Relaxed structures: GdN

The outermost plane of Gd on both faces of a (001) film of GdN was replaced by Y, Zr or Lu. The film has 10 atoms in its cell. They relaxed, at the in-plane lattice that an earlier step gave it.

A (001) film of GdN, about 12 Å thick, spin-polarized, relaxed in LDA (VASP):
10
Lattice="3.4559 0 0 0 3.4559 0 0 0 22.7747" pbc="T T F"
N 0 0 6.633
Gd 1.728 1.728 6.551
Gd 0 0 8.945
N 1.728 1.728 8.901
N 0 0 11.387
Gd 1.728 1.728 11.387
Gd 0 0 13.83
N 1.728 1.728 13.874
N 0 0 16.142
Gd 1.728 1.728 16.224

A (001) film of GdN, about 12 Å thick, with Y for the outermost Gd, spin-polarized, relaxed in LDA (VASP):
10
Lattice="3.4559 0 0 0 3.4559 0 0 0 22.6715" pbc="T T F"
Y 1.728 1.728 6.531
N 0 0 6.576
Gd 0 0 8.889
N 1.728 1.728 8.854
N 0 0 11.336
Gd 1.728 1.728 11.336
Gd 0 0 13.782
N 1.728 1.728 13.818
N 0 0 16.096
Y 1.728 1.728 16.141
